Relaxed structures: Fe3PtPd2Ni2

Biaxial strain was applied to Fe3PtPd2Ni2 in the (010) plane. Positive strain is tensile. Indices refer to the conventional cell of the ordered crystal (Amm2). The atoms and the rest of the lattice relaxed, so that the only stress is the imposed one.

Fe3PtPd2Ni2 (Amm2), -1% biaxial strain in the (010) plane, spin-polarized, relaxed in PBEsol (VASP):
{"group": "Amm2", "cell": {"a": 2.605, "b": 14.924, "c": 5.14}, "sites": [["Fe", "2a", 0, 0, 0.4981], ["Fe", "4d", 0, 0.2481, 0.4964], ["Ni", "4e", 0.5, 0.1317, 0.2474], ["Pd", "4e", 0.5, 0.1277, 0.7453], ["Pt", "2a", 0, 0, 0.0236]]}

Fe3PtPd2Ni2 (Amm2), -0.5% biaxial strain in the (010) plane, spin-polarized, relaxed in PBEsol (VASP):
{"group": "Amm2", "cell": {"a": 2.618, "b": 14.841, "c": 5.166}, "sites": [["Fe", "2a", 0, 0, 0.4971], ["Fe", "4d", 0, 0.2481, 0.4965], ["Ni", "4e", 0.5, 0.1319, 0.2477], ["Pd", "4e", 0.5, 0.1276, 0.7452], ["Pt", "2a", 0, 0, 0.024]]}

Fe3PtPd2Ni2 (Amm2), +0.5% biaxial strain in the (010) plane, spin-polarized, relaxed in PBEsol (VASP):
{"group": "Amm2", "cell": {"a": 2.644, "b": 14.675, "c": 5.218}, "sites": [["Fe", "2a", 0, 0, 0.4949], ["Fe", "4d", 0, 0.2482, 0.4968], ["Ni", "4e", 0.5, 0.1321, 0.2482], ["Pd", "4e", 0.5, 0.1273, 0.745], ["Pt", "2a", 0, 0, 0.0251]]}

Fe3PtPd2Ni2 (Amm2), +1% biaxial strain in the (010) plane, spin-polarized, relaxed in PBEsol (VASP):
{"group": "Amm2", "cell": {"a": 2.658, "b": 14.589, "c": 5.244}, "sites": [["Fe", "2a", 0, 0, 0.4938], ["Fe", "4d", 0, 0.2482, 0.4969], ["Ni", "4e", 0.5, 0.1323, 0.2486], ["Pd", "4e", 0.5, 0.1272, 0.7448], ["Pt", "2a", 0, 0, 0.0257]]}

Fe3PtPd2Ni2 (Amm2), +1% biaxial strain in the (010) plane, other dimensions held, spin-polarized, relaxed in PBEsol (VASP):
{"group": "Amm2", "cell": {"a": 2.658, "b": 14.759, "c": 5.244}, "sites": [["Fe", "2a", 0, 0, 0.4949], ["Fe", "4d", 0, 0.248, 0.4967], ["Ni", "4e", 0.5, 0.132, 0.2479], ["Pd", "4e", 0.5, 0.1273, 0.7452], ["Pt", "2a", 0, 0, 0.0254]]}
